Relaxed structures: Hf2ZrTi2O10

In Hf2ZrTi2O10, every Ti atom was replaced by V or Ge. Each began in the structure of Hf2ZrTi2O10, and the atoms and the lattice relaxed within its symmetry.

Hf2ZrTi2O10 (R3m), unstable to distortion according to a learned potential, relaxed in r2SCAN (VASP):
{"group": "R3m", "cell": {"a": 3.526, "c": 42.471}, "sites": [["Hf", "3a", 0, 0, 0.0002], ["Hf", "3a", 0, 0, 0.7977], ["O", "3a", 0, 0, 0.051], ["O", "3a", 0, 0, 0.1484], ["O", "3a", 0, 0, 0.2532], ["O", "3a", 0, 0, 0.3507], ["O", "3a", 0, 0, 0.447], ["O", "3a", 0, 0, 0.5531], ["O", "3a", 0, 0, 0.6494], ["O", "3a", 0, 0, 0.7473], ["O", "3a", 0, 0, 0.8502], ["O", "3a", 0, 0, 0.9493], ["Ti", "3a", 0, 0, 0.3992], ["Ti", "3a", 0, 0, 0.6013], ["Zr", "3a", 0, 0, 0.2019]]}

Hf2ZrTi2O10 (R3m), unstable to distortion according to a learned potential, relaxed in PBEsol (VASP):
{"group": "R3m", "cell": {"a": 3.515, "c": 42.255}, "sites": [["Hf", "3a", 0, 0, 0.2022], ["Hf", "3a", 0, 0, 0.9998], ["O", "3a", 0, 0, 0.0509], ["O", "3a", 0, 0, 0.1497], ["O", "3a", 0, 0, 0.2529], ["O", "3a", 0, 0, 0.3506], ["O", "3a", 0, 0, 0.4469], ["O", "3a", 0, 0, 0.553], ["O", "3a", 0, 0, 0.6492], ["O", "3a", 0, 0, 0.7468], ["O", "3a", 0, 0, 0.8515], ["O", "3a", 0, 0, 0.9488], ["Ti", "3a", 0, 0, 0.3988], ["Ti", "3a", 0, 0, 0.6008], ["Zr", "3a", 0, 0, 0.7981]]}

Hf2ZrV2O10 (R3m), spin-polarized, unstable to distortion according to a learned potential, relaxed in r2SCAN (VASP):
{"group": "R3m", "cell": {"a": 3.503, "c": 42.254}, "sites": [["Hf", "3a", 0, 0, 0.0002], ["Hf", "3a", 0, 0, 0.7972], ["O", "3a", 0, 0, 0.0518], ["O", "3a", 0, 0, 0.1484], ["O", "3a", 0, 0, 0.2545], ["O", "3a", 0, 0, 0.351], ["O", "3a", 0, 0, 0.4463], ["O", "3a", 0, 0, 0.5538], ["O", "3a", 0, 0, 0.6493], ["O", "3a", 0, 0, 0.746], ["O", "3a", 0, 0, 0.8503], ["O", "3a", 0, 0, 0.9486], ["V", "3a", 0, 0, 0.3989], ["V", "3a", 0, 0, 0.6015], ["Zr", "3a", 0, 0, 0.2023]]}

Hf2ZrV2O10 (R3m), spin-polarized, unstable to distortion according to a learned potential, relaxed in PBEsol (VASP):
{"group": "R3m", "cell": {"a": 3.491, "c": 42.039}, "sites": [["Hf", "3a", 0, 0, 0.2028], ["Hf", "3a", 0, 0, 0.9999], ["O", "3a", 0, 0, 0.0517], ["O", "3a", 0, 0, 0.1496], ["O", "3a", 0, 0, 0.2542], ["O", "3a", 0, 0, 0.3509], ["O", "3a", 0, 0, 0.4462], ["O", "3a", 0, 0, 0.5537], ["O", "3a", 0, 0, 0.6489], ["O", "3a", 0, 0, 0.7454], ["O", "3a", 0, 0, 0.8515], ["O", "3a", 0, 0, 0.948], ["V", "3a", 0, 0, 0.3986], ["V", "3a", 0, 0, 0.6011], ["Zr", "3a", 0, 0, 0.7976]]}

Hf2ZrGe2O10 (R3m), unstable to distortion according to a learned potential, relaxed in r2SCAN (VASP):
{"group": "R3m", "cell": {"a": 3.509, "c": 42.529}, "sites": [["Ge", "3a", 0, 0, 0.3991], ["Ge", "3a", 0, 0, 0.6013], ["Hf", "3a", 0, 0, 0.0002], ["Hf", "3a", 0, 0, 0.7972], ["O", "3a", 0, 0, 0.0513], ["O", "3a", 0, 0, 0.1482], ["O", "3a", 0, 0, 0.2535], ["O", "3a", 0, 0, 0.3516], ["O", "3a", 0, 0, 0.4457], ["O", "3a", 0, 0, 0.5544], ["O", "3a", 0, 0, 0.6487], ["O", "3a", 0, 0, 0.7468], ["O", "3a", 0, 0, 0.8505], ["O", "3a", 0, 0, 0.9491], ["Zr", "3a", 0, 0, 0.2023]]}

Hf2ZrGe2O10 (R3m), unstable to distortion according to a learned potential, relaxed in PBEsol (VASP):
{"group": "R3m", "cell": {"a": 3.484, "c": 43.072}, "sites": [["Ge", "3a", 0, 0, 0.3994], ["Ge", "3a", 0, 0, 0.6011], ["Hf", "3a", 0, 0, 0.0002], ["Hf", "3a", 0, 0, 0.7978], ["O", "3a", 0, 0, 0.0511], ["O", "3a", 0, 0, 0.1487], ["O", "3a", 0, 0, 0.2529], ["O", "3a", 0, 0, 0.3515], ["O", "3a", 0, 0, 0.4464], ["O", "3a", 0, 0, 0.5537], ["O", "3a", 0, 0, 0.6488], ["O", "3a", 0, 0, 0.7474], ["O", "3a", 0, 0, 0.8501], ["O", "3a", 0, 0, 0.9492], ["Zr", "3a", 0, 0, 0.2018]]}
